Trigonal Au2CuIn4 from first principles

Au2CuIn4 was modelled from Au2AgSn4 (C2/m) by replacing Ag by Cu, then replacing Sn by In.

The DFT code relaxed the cell in r2SCAN, with the DFT code's soft PAW datasets, plane waves to 500 eV, Gaussian smearing of 0.1 eV. A copy was also relaxed with the hybrid HSE06, PBEsol and the machine-learned potential PET-OMat-S.

Computing times, on virtual CPUs of a shared AMD EPYC server
Method | k-points | One run
r2SCAN | 9×9×9 | 84 s on 1 CPU
PBEsol | 9×9×9 | 52 s on 1 CPU
r2SCAN+rVV10 | 9×9×9 | 51 s on 1 CPU
HSE06 | 7×7×7 | 61 s on 8 CPUs
HISS | 7×7×7 | 50 s on 8 CPUs
PET-OMat-S | n/a | under 1 s on 1 CPU
One run is the wall time to compute the 7-atom cell from scratch, at fixed geometry with those k-points, plus any analysis of its bands, orbitals and charges, which differs between methods.

HSE06 tends to make a metal's bands too wide and its moments too large, so a GGA is often nearer to measurement. The density of states is a broadened average over interpolated bands, and can be 20% or more from the value at the Fermi level itself.

The crystal is trigonal, R-3m (No. 166, hexagonal axes), with a = 4.374 Å, c = 27.698 Å. Its sites are Cu 3a (0, 0, 0); In 6c (0, 0, 0.1995), 6c (0, 0, 0.3752); Au 6c (0, 0, 0.0931).

Property | r2SCAN | HSE06 | PBEsol | PET-OMat-S
Formation energy (eV/atom) | −0.208 | −0.177 | −0.157 | −0.167
Volume per atom (Å³) | 21.85 | 22.21 | 21.44 | 22.88
Bulk modulus (GPa) | n/a | n/a | n/a | 64
Density of states at E_F (states/eV per atom) | 0.37 | 0.34 | 0.38 | n/a
Highest phonon at Γ (cm⁻¹) | n/a | 207 | 216 | 197

It has no band gap in r2SCAN, and the states at the Fermi level are mainly In p. It has none in HSE06 or HISS either.

At 0 K, PBEsol finds no imaginary vibration at the zone centre.